Relaxed structures: InGaAsSb

In InGaAsSb, one Sb atom in 7 was replaced by S, Ge or Sn. All runs used one cell of 28 atoms, in which the atoms and the lattice relaxed.

S substituting for Sb in InGaAsSb (R3m), 1 in 7, relaxed in PBE:
{"group": "R3", "cell": {"a": 11.529, "c": 21.566}, "sites": [["As", "3a", 0, 0, 0.371], ["As", "9b", 0.0483, 0.8096, 0.035], ["As", "9b", 0.1452, 0.433, 0.3719], ["Ga", "3a", 0, 0, 0.0011], ["Ga", "9b", 0.0458, 0.8089, 0.6713], ["Ga", "9b", 0.1418, 0.4293, 0.0063], ["In", "3a", 0, 0, 0.4941], ["In", "9b", 0.0575, 0.8174, 0.1588], ["In", "9b", 0.1509, 0.4407, 0.4961], ["S", "3a", 0, 0, 0.8804], ["Sb", "9b", 0.05, 0.8078, 0.5468], ["Sb", "9b", 0.1481, 0.424, 0.8815]]}

Ge substituting for Sb in InGaAsSb (R3m), 1 in 7, relaxed in PBE:
{"group": "R3", "cell": {"a": 11.47, "c": 21.73}, "sites": [["As", "3a", 0, 0, 0.3704], ["As", "9b", 0.0468, 0.8101, 0.0368], ["As", "9b", 0.1427, 0.4295, 0.3719], ["Ga", "3a", 0, 0, 0.9977], ["Ga", "9b", 0.0462, 0.8091, 0.6714], ["Ga", "9b", 0.1427, 0.4275, 0.0053], ["Ge", "3a", 0, 0, 0.883], ["In", "3a", 0, 0, 0.4926], ["In", "9b", 0.049, 0.8099, 0.1595], ["In", "9b", 0.1557, 0.4459, 0.4949], ["Sb", "9b", 0.0522, 0.811, 0.5476], ["Sb", "9b", 0.1412, 0.4256, 0.8814]]}

Sn substituting for Sb in InGaAsSb (R3m), 1 in 7, relaxed in PBE:
{"group": "R3", "cell": {"a": 11.523, "c": 21.891}, "sites": [["As", "3a", 0, 0, 0.6296], ["As", "9b", 0.0477, 0.2392, 0.2967], ["As", "9b", 0.1425, 0.7141, 0.6278], ["Ga", "3a", 0, 0, 0.9954], ["Ga", "9b", 0.0494, 0.239, 0.6622], ["Ga", "9b", 0.1425, 0.7144, 0.9952], ["In", "3a", 0, 0, 0.5073], ["In", "9b", 0.0452, 0.2315, 0.1751], ["In", "9b", 0.1416, 0.7156, 0.5059], ["Sb", "9b", 0.0488, 0.2398, 0.7856], ["Sb", "9b", 0.1454, 0.7187, 0.1186], ["Sn", "3a", 0, 0, 0.1161]]}
